Relaxed structures: Mg2Cd2HgSe5

In Mg2Cd2HgSe5, every Hg atom was replaced by Be or Zn. Each began in the structure of Mg2Cd2HgSe5, and the atoms and the lattice relaxed within its symmetry.

Mg2Cd2HgSe5 (Imm2), relaxed in vdW-DF3-opt2 (Quantum ESPRESSO):
{"group": "Imm2", "cell": {"a": 4.319, "b": 21.542, "c": 6.036}, "sites": [["Cd", "4d", 0, 0.1999, 0.9996], ["Hg", "2a", 0, 0, 0.9988], ["Mg", "4d", 0, 0.4006, 0.0017], ["Se", "2b", 0, 0.5, 0.7644], ["Se", "4d", 0, 0.1009, 0.7355], ["Se", "4d", 0, 0.3028, 0.7565]]}

Mg2Cd2HgSe5 (Imm2), relaxed in r2SCAN+rVV10 (our DFT code):
{"group": "Imm2", "cell": {"a": 4.287, "b": 21.392, "c": 6.0}, "sites": [["Cd", "4d", 0, 0.1998, 0.9997], ["Hg", "2a", 0, 0, 0.9989], ["Mg", "4d", 0, 0.4007, 0.0015], ["Se", "2b", 0, 0.5, 0.7628], ["Se", "4d", 0, 0.1007, 0.7364], ["Se", "4d", 0, 0.3027, 0.7566]]}

Mg2Cd2HgSe5 (Imm2), relaxed in HSE06 (our DFT code):
{"group": "Imm2", "cell": {"a": 4.308, "b": 21.505, "c": 6.042}, "sites": [["Cd", "4d", 0, 0.1996, 0.0001], ["Hg", "2a", 0, 0, 0.9988], ["Mg", "4d", 0, 0.4008, 0.001], ["Se", "2b", 0, 0.5, 0.7609], ["Se", "4d", 0, 0.1004, 0.7371], ["Se", "4d", 0, 0.3026, 0.7569]]}

Mg2Cd2HgSe5 (Imm2), relaxed in CAM-B3LYP+SOC (our DFT code):
{"group": "Imm2", "cell": {"a": 4.302, "b": 21.486, "c": 6.041}, "sites": [["Cd", "4d", 0, 0.1995, 0], ["Hg", "2a", 0, 0, 0.0012], ["Mg", "4d", 0, 0.4009, 0.9991], ["Se", "2b", 0, 0.5, 0.239], ["Se", "4d", 0, 0.1003, 0.2633], ["Se", "4d", 0, 0.3028, 0.2425]]}

Mg2Cd2BeSe5 (Imm2), relaxed in PBEsol (our DFT code):
{"group": "Imm2", "cell": {"a": 4.083, "b": 20.757, "c": 5.843}, "sites": [["Be", "2a", 0, 0, 0.9898], ["Cd", "4d", 0, 0.1931, 0.9993], ["Mg", "4d", 0, 0.409, 0.9956], ["Se", "2b", 0, 0.5, 0.6933], ["Se", "4d", 0, 0.0859, 0.7614], ["Se", "4d", 0, 0.3027, 0.7772]]}

Mg2Cd2BeSe5 (Imm2), relaxed in vdW-DF3-opt2 (Quantum ESPRESSO):
{"group": "Imm2", "cell": {"a": 4.108, "b": 20.953, "c": 5.866}, "sites": [["Be", "2a", 0, 0, 0.9892], ["Cd", "4d", 0, 0.1929, 0.9982], ["Mg", "4d", 0, 0.4093, 0.9956], ["Se", "2b", 0, 0.5, 0.6947], ["Se", "4d", 0, 0.0854, 0.7593], ["Se", "4d", 0, 0.3034, 0.78]]}

Mg2Cd2BeSe5 (Imm2), relaxed in HSE06 (our DFT code):
{"group": "Imm2", "cell": {"a": 4.114, "b": 20.912, "c": 5.865}, "sites": [["Be", "2a", 0, 0, 0.9866], ["Cd", "4d", 0, 0.1932, 0.0004], ["Mg", "4d", 0, 0.4094, 0.9956], ["Se", "2b", 0, 0.5, 0.694], ["Se", "4d", 0, 0.0859, 0.7596], ["Se", "4d", 0, 0.3034, 0.7792]]}

Mg2Cd2ZnSe5 (Imm2), relaxed in r2SCAN (our DFT code):
{"group": "Imm2", "cell": {"a": 4.21, "b": 21.185, "c": 5.946}, "sites": [["Cd", "4d", 0, 0.1965, 0.9985], ["Mg", "4d", 0, 0.4049, 0.9993], ["Se", "2b", 0, 0.5, 0.7265], ["Se", "4d", 0, 0.0929, 0.7482], ["Se", "4d", 0, 0.3031, 0.7668], ["Zn", "2a", 0, 0, 0.998]]}

Mg2Cd2ZnSe5 (Imm2), relaxed in PBEsol (our DFT code):
{"group": "Imm2", "cell": {"a": 4.189, "b": 21.045, "c": 5.922}, "sites": [["Cd", "4d", 0, 0.1966, 0.9988], ["Mg", "4d", 0, 0.4046, 0.9993], ["Se", "2b", 0, 0.5, 0.725], ["Se", "4d", 0, 0.0931, 0.7504], ["Se", "4d", 0, 0.3024, 0.7647], ["Zn", "2a", 0, 0, 0.9987]]}

Mg2Cd2ZnSe5 (Imm2), relaxed in vdW-DF3-opt2 (Quantum ESPRESSO):
{"group": "Imm2", "cell": {"a": 4.218, "b": 21.214, "c": 5.953}, "sites": [["Cd", "4d", 0, 0.1965, 0.9981], ["Mg", "4d", 0, 0.4049, 0.9995], ["Se", "2b", 0, 0.5, 0.7271], ["Se", "4d", 0, 0.0928, 0.7477], ["Se", "4d", 0, 0.3032, 0.7668], ["Zn", "2a", 0, 0, 0.9988]]}

Mg2Cd2ZnSe5 (Imm2), relaxed in r2SCAN+rVV10 (our DFT code):
{"group": "Imm2", "cell": {"a": 4.19, "b": 21.101, "c": 5.919}, "sites": [["Cd", "4d", 0, 0.1965, 0.9979], ["Mg", "4d", 0, 0.4049, 0.9993], ["Se", "2b", 0, 0.5, 0.7264], ["Se", "4d", 0, 0.0929, 0.7484], ["Se", "4d", 0, 0.3031, 0.7669], ["Zn", "2a", 0, 0, 0.9986]]}

Mg2Cd2ZnSe5 (Imm2), relaxed in HSE06 (our DFT code):
{"group": "Imm2", "cell": {"a": 4.222, "b": 21.207, "c": 5.964}, "sites": [["Cd", "4d", 0, 0.1967, 0.9994], ["Mg", "4d", 0, 0.4047, 0.9993], ["Se", "2b", 0, 0.5, 0.7279], ["Se", "4d", 0, 0.0934, 0.7477], ["Se", "4d", 0, 0.303, 0.7658], ["Zn", "2a", 0, 0, 0.9977]]}

Mg2Cd2ZnSe5 (Imm2), relaxed in CAM-B3LYP+SOC (our DFT code):
{"group": "Imm2", "cell": {"a": 4.219, "b": 21.195, "c": 5.963}, "sites": [["Cd", "4d", 0, 0.1968, 0.9995], ["Mg", "4d", 0, 0.4046, 0.9994], ["Se", "2b", 0, 0.5, 0.7294], ["Se", "4d", 0, 0.0936, 0.7469], ["Se", "4d", 0, 0.3032, 0.7659], ["Zn", "2a", 0, 0, 0.9973]]}

Mg2Cd2ZnSe5 (Imm2), relaxed in LDA (CP2K):
{"group": "Imm2", "cell": {"a": 4.168, "b": 20.949, "c": 5.879}, "sites": [["Cd", "4d", 0, 0.1963, 0.9987], ["Mg", "4d", 0, 0.4043, 0.9989], ["Se", "2b", 0, 0.5, 0.7245], ["Se", "4d", 0, 0.0928, 0.7515], ["Se", "4d", 0, 0.3019, 0.7636], ["Zn", "2a", 0, 0, 0.0002]]}
